Relaxed structures from a DFT study of Li on Al's site in Al2O3 (R-3c)

They can include metastable forms and reference structures, such as a clean host or a free molecule. Learned potentials proposed many of the starting structures, and made any amorphous part.

A periodic cell (Al31LiO48, net moment 2 μB), relaxed in DD-RSH-CAM:
80
Lattice="-4.7595 -8.2436 0 -9.5189 0 0 -4.7595 -2.7479 -8.6638" pbc="T T T"
Al -11.778 -4.1 -8.5
Al -14.269 -8.267 -8.437
Al -9.498 -8.256 -8.417
Al -7.13 -4.098 -8.386
O -13.365 -9.6 -7.575
O -8.487 -9.505 -7.633
O -11.148 -8.361 -7.574
O -15.877 -8.319 -7.59
O -13.521 -6.728 -7.598
O -8.788 -6.741 -7.588
O -10.969 -5.495 -7.596
O -6.186 -5.496 -7.556
O -13.439 -4.409 -7.629
O -8.798 -4.235 -7.58
O -11.153 -2.639 -7.593
O -6.493 -2.636 -7.573
Li -4.749 -2.496 -6.796
Al -11.866 -6.892 -6.736
Al -7.155 -6.899 -6.745
Al -9.516 -2.73 -6.735
Al -16.724 -9.66 -6.266
Al -11.839 -9.662 -6.252
Al -14.288 -5.628 -6.279
Al -9.522 -5.482 -6.266
O -15.02 -9.743 -5.413
O -12.628 -8.133 -5.423
O -7.876 -8.13 -5.411
O -15.211 -6.902 -5.41
O -10.455 -6.855 -5.421
O -12.656 -5.616 -5.433
O -7.885 -5.617 -5.405
O -10.256 -4.013 -5.409
O -12.808 -2.751 -5.356
O -8.076 -2.764 -5.399
O -10.29 -9.706 -5.306
O -5.543 -4.177 -5.293
Al -14.276 -8.271 -4.574
Al -9.536 -8.229 -4.57
Al -11.921 -4.116 -4.589
Al -7.269 -4.136 -4.497
Al -11.91 -6.872 -4.091
Al -7.146 -6.896 -4.096
Al -9.56 -2.738 -4.097
Al -4.725 -2.667 -4.129
O -13.554 -6.985 -3.251
O -8.795 -6.969 -3.251
O -11.185 -5.373 -3.268
O -6.418 -5.384 -3.265
O -3.865 -4.112 -3.276
O -6.416 -2.881 -3.255
O -8.798 -1.263 -3.254
O -10.982 -8.221 -3.223
O -6.209 -8.248 -3.238
O -8.625 -4.122 -3.234
O -11.171 -2.857 -3.22
O -4.023 -1.229 -3.23
Al -9.536 -5.505 -2.409
Al -4.753 -5.491 -2.403
Al -7.138 -1.384 -2.447
Al -2.381 -1.364 -2.389
Al -14.266 -8.232 -1.92
Al -9.508 -8.237 -1.93
Al -11.904 -4.114 -1.95
Al -7.117 -4.127 -1.904
O -12.611 -8.373 -1.07
O -7.863 -8.361 -1.09
O -10.245 -6.757 -1.089
O -5.481 -6.755 -1.086
O -12.815 -5.473 -1.13
O -8.056 -5.497 -1.079
O -10.244 -4.248 -1.097
O -5.474 -4.239 -1.084
O -7.849 -2.64 -1.114
O -3.084 -2.633 -1.073
O -10.415 -1.37 -1.062
O -5.655 -1.389 -1.103
Al -9.524 -2.785 -0.329
Al -7.129 -6.892 -0.211
Al -11.903 -6.831 -0.23
Al -4.723 -2.765 -0.244
